Computed properties of Li2VFeS4 (C2/m)

The starting structure is that of LiVS2 (P-3m1), with 1/2 of the V replaced by Fe in one ordered arrangement.

We optimised the atoms and lattice with plane-wave PBEsol in VASP, keeping the symmetry. For comparison we relaxed it with the machine-learned potential SevenNet-0.

Computing times, on virtual CPUs of a shared server
Method | k-points | One run
PBEsol (VASP) | 12×8×12 | 3.9 min on 16 CPUs
SevenNet-0 | n/a | under 1 s on 1 CPU
One run is the wall time to compute the 8-atom cell from scratch, at fixed geometry with those k-points, plus any analysis of its bands, orbitals and charges, which differs between methods.

A machine-learned potential finds that this structure, once disturbed, distorts and gains at least 34 meV per atom. The density of states is a broadened average over interpolated bands, and can be 20% or more from the value at the Fermi level itself. The formation energy's elemental references include the S8 molecule. Bulk Li2VFeS4 was computed with parallel spins. At its relaxed geometry under PBEsol, one antiparallel start ends within 15 meV per magnetic atom, so the true order is left open.

The crystal is monoclinic (C2/m). Its primitive cell in fractional coordinates:
a, b, c = 3.354, 5.803, 6.745 Å; α, β, γ = 115.46°, 104.4°, 90°
Li 0.2488 0.2461 0.4976
Li 0.7512 0.7539 0.5024
S 0.887 0.5623 0.774
S 0.113 0.4377 0.226
S 0.3925 0.0488 0.785
S 0.6075 0.9512 0.215
V 0.5 0.5 0
Fe 0 0 0

At 0 K, SevenNet-0 finds it unstable, with imaginary vibration at the zone centre (down to 100i cm⁻¹).

Property | Method and value
Formation energy (eV/atom) | PBEsol gives −0.960, SevenNet-0 gives −0.894
Spin moment per atom (μB) | PBEsol gives 0.24
Volume per atom (Å³) | PBEsol gives 14.24, SevenNet-0 gives 14.96
Bulk modulus (GPa) | SevenNet-0 gives 49
Density of states at E_F (states/eV per atom) | PBEsol gives 0.69

It has no band gap in PBEsol, and the states at the Fermi level are mainly Fe d and V d.